Relaxed structures: AlSb

Hydrostatic pressure was applied to AlSb. The atoms and the lattice relaxed at each pressure.

AlSb (F-43m), relaxed in MS-PBEl (VASP):
{"group": "F-43m", "cell": {"a": 6.218}, "sites": [["Al", "4a", 0, 0, 0], ["Sb", "4c", 0.25, 0.25, 0.25]]}

AlSb (F-43m), at 1 GPa, relaxed in r2SCAN (VASP):
{"group": "F-43m", "cell": {"a": 6.148}, "sites": [["Al", "4a", 0, 0, 0], ["Sb", "4c", 0.25, 0.25, 0.25]]}

AlSb (F-43m), at 1 GPa, relaxed in MS-PBEl (VASP):
{"group": "F-43m", "cell": {"a": 6.181}, "sites": [["Al", "4a", 0, 0, 0], ["Sb", "4c", 0.25, 0.25, 0.25]]}

AlSb (F-43m), at 1 GPa, relaxed in HSE06 (VASP):
{"group": "F-43m", "cell": {"a": 6.136}, "sites": [["Al", "4a", 0, 0, 0], ["Sb", "4c", 0.25, 0.25, 0.25]]}

AlSb (F-43m), at 2 GPa, relaxed in r2SCAN (VASP):
{"group": "F-43m", "cell": {"a": 6.115}, "sites": [["Al", "4a", 0, 0, 0], ["Sb", "4c", 0.25, 0.25, 0.25]]}

AlSb (F-43m), at 2 GPa, relaxed in MS-PBEl (VASP):
{"group": "F-43m", "cell": {"a": 6.147}, "sites": [["Al", "4a", 0, 0, 0], ["Sb", "4c", 0.25, 0.25, 0.25]]}

AlSb (F-43m), at 2 GPa, relaxed in HSE06 (VASP):
{"group": "F-43m", "cell": {"a": 6.103}, "sites": [["Al", "4a", 0, 0, 0], ["Sb", "4c", 0.25, 0.25, 0.25]]}

AlSb (F-43m), at 3 GPa, relaxed in r2SCAN (VASP):
{"group": "F-43m", "cell": {"a": 6.085}, "sites": [["Al", "4a", 0, 0, 0], ["Sb", "4c", 0.25, 0.25, 0.25]]}

AlSb (F-43m), at 3 GPa, relaxed in PBEsol (VASP):
{"group": "F-43m", "cell": {"a": 6.067}, "sites": [["Al", "4a", 0, 0, 0], ["Sb", "4c", 0.25, 0.25, 0.25]]}

AlSb (F-43m), at 3 GPa, relaxed in MS-PBEl (VASP):
{"group": "F-43m", "cell": {"a": 6.115}, "sites": [["Al", "4a", 0, 0, 0], ["Sb", "4c", 0.25, 0.25, 0.25]]}

AlSb (F-43m), at 3 GPa, relaxed in HSE06 (VASP):
{"group": "F-43m", "cell": {"a": 6.073}, "sites": [["Al", "4a", 0, 0, 0], ["Sb", "4c", 0.25, 0.25, 0.25]]}
